LiMn3Co2O8 (Cm)

The starting structure is that of LiCr3Fe2O8 (R3m), with Cr replaced by Mn, and Fe replaced by Co.

VASP relaxed the atoms and the lattice in PBE+U, with PBE PAW potentials (Li_sv, O, Mn_pv, Co), a 520 eV cutoff, Gaussian smearing of 0.05 eV, U = 3.9 eV on Mn d, U = 3.32 eV on Co d and 5×5×5 k-points along the computed cell's own vectors. r2SCAN was run once at that geometry, with no U, from the same starting spins. The spins are collinear and spin–orbit coupling is left out, so no moment has an orbital part. An atom's moment is the part within a sphere round it, so the atoms' moments needn't add up to the cell's. In a test, such moments on V to Ni lay typically 0.2 to 0.4 μB from measured ordered moments. In a test, a search of spin orders like the one below ended with antiparallel spins for three in four known antiferromagnets, and with parallel ones for seven in eight ferromagnets.

Computing times, on virtual CPUs of a shared Intel Xeon server
Method | k-points | Work | Runs | Total CPU time
PBE+U (VASP) | 5×5×5 | 1 cell of 14 atoms, relaxed | 38 | 17 h
r2SCAN (VASP) | 5×5×5 | 1 cell of 14 atoms, fixed geometry | 1 | 2.1 h
A total includes any relaxation, mostly from another method's geometry, and further runs for band edges, spin states, other properties or references, whose cells and meshes can differ.

The PBE+U formation energy is against the pure elements, each relaxed by the same method but with no U on Mn or Co. It includes the fitted corrections of Wang et al. (2021) that the Materials Project uses: −0.687 eV for each O, −1.668 eV for each Mn and −1.638 eV for each Co. In a test on known compounds, such values lay typically 0.05 eV per atom from measured enthalpies, and over 0.18 in one case of ten. It doesn't show whether the crystal is stable against other compounds.

The crystal is monoclinic, Cm (No. 8), with a = 10.450 Å, b = 5.833 Å, c = 5.884 Å, β = 123.8°. These and the sites are of the conventional cell, and the computed one has 14 atoms.

Element | Site | Position | Spin moment in PBE+U (μB) | Spin moment in r2SCAN (μB)
Li | 2a | 0.7656, 0, 0.2581 | 0.00 | 0.00
O | 4b | 0.4020, 0.2322, 0.3864 | −0.03 | 0.05
O | 2a | 0.6188, 0, 0.8373 | −0.05 | 0.03
O | 2a | 0.6324, 0, 0.4151 | −0.04 | 0.05
O | 2a | 0.1168, 0, 0.8407 | −0.05 | −0.01
O | 4b | 0.3486, 0.2309, 0.8605 | −0.06 | −0.02
O | 2a | 0.1290, 0, 0.4048 | −0.07 | −0.03
Mn | 4b | 0.1219, 0.2535, 0.6220 | 3.19 | 2.96
Mn | 2a | 0.3749, 0, 0.1266 | 3.86 | 3.72
Co | 2a | 0.9860, 0, 0.9940 | −2.68 | −2.61
Co | 2a | 0.3737, 0, 0.6202 | 2.70 | 2.68

Net spin moment of the 14-atom cell: PBE+U gives 10.00 μB, r2SCAN gives 10.00 μB
Formation energy: PBE+U gives −1.834 eV/atom
Volume: PBE+U gives 10.64 Å³ per atom

In PBE+U the state given has antiparallel spins that don't cancel, and a gap at the computed k-points. Its spins started with sizes of 5 μB on Mn and 4 μB on Co. The crystal was first relaxed from a start with parallel spins, and two other patterns of signs were then tried at that geometry. The lower lay 121 meV per atom of Co or Mn below the first state, so it was relaxed in its turn and was taken further. The first had parallel spins, with a net moment of 16.97 μB for this cell. An order that wasn't tried may lie lower. While the symmetry was kept, the lowest of these states had partly filled d levels and no gap. So it was relaxed again with no symmetry, which lets the d orbitals fill otherwise. That lowered it by 23 meV per atom, and gave the structure and values here. The orders weren't compared again. Any distortions of under 0.02 Å were then averaged out. The crystal started in the space group R3m and ended in Cm. That change may belong to this one state at 0 K, and need not be seen in a sample.